Trigonal In3Al3P5As from first principles

The starting structure is that of InP (P6_3mc), with 1/2 of the In replaced by Al and 1/6 of the P replaced by As in one ordered arrangement.

We optimised the atoms and lattice with plane-wave PBEsol in VASP, keeping the symmetry. We then ran the hybrid HSE06 (VASP) on the result. For comparison we relaxed it with the machine-learned potential MACE-MPA-0.

Computing times, on virtual CPUs of a shared server
Method | k-points | One run
PBEsol (VASP) | 9×9×2 | 3.3 min on 2 CPUs
HSE06 (VASP) | 5×5×1 | 8 min on 6 CPUs
MACE-MPA-0 | n/a | under 1 s on 1 CPU
One run is the wall time to compute the 12-atom cell from scratch, at fixed geometry with those k-points, plus any analysis of its bands, orbitals and charges, which differs between methods.

The formation energy's elemental references include orthorhombic P.

The crystal is trigonal (P3m1). Its primitive cell in extended XYZ format, in Å:
12
Lattice="2.0107 3.4827 0 -4.0215 0 0 0 0 19.9059" pbc="T T T"
Al -2.011 1.161 3.457
Al 0 2.322 6.555
Al 0 2.322 13.117
P -2.011 1.161 5.839
P 0 2.322 2.741
P -2.011 1.161 12.416
P 0 2.322 8.922
P -2.011 1.161 19.16
As 0 2.322 15.568
In 0 2.322 0.189
In -2.011 1.161 9.863
In -2.011 1.161 16.632

Property | Method and value
Band gap (eV) | PBEsol gives 0.84, HSE06 gives 1.59
Formation energy (eV/atom) | PBEsol gives −0.339, MACE-MPA-0 gives −0.377
Volume per atom (Å³) | PBEsol gives 23.23, MACE-MPA-0 gives 23.96
Bulk modulus (GPa) | MACE-MPA-0 gives 76
Harmonic-mean hole mass (m_e) | PBEsol gives 0.26

In PBEsol the gap is direct; the valence edge is mainly As p; the conduction edge is mainly P s and Al s.

At 0 K, MACE-MPA-0 finds no imaginary vibration in a supercell of 48 atoms.